Relaxed structures: CuInS2

In CuInS2, every S atom was replaced by Se or Te. Each began in the structure of CuInS2, and the atoms and the lattice relaxed within its symmetry.

CuInSe2 (C2/m), held on the lattice of CuInS2, relaxed in PBE (VASP):
{"group": "C2/m", "cell": {"a": 6.631, "b": 3.663, "c": 6.53, "beta": 112.75}, "sites": [["Cu", "2a", 0, 0, 0], ["In", "2d", 0, 0.5, 0.5], ["Se", "4i", 0.2298, 0.5, 0.2234]]}
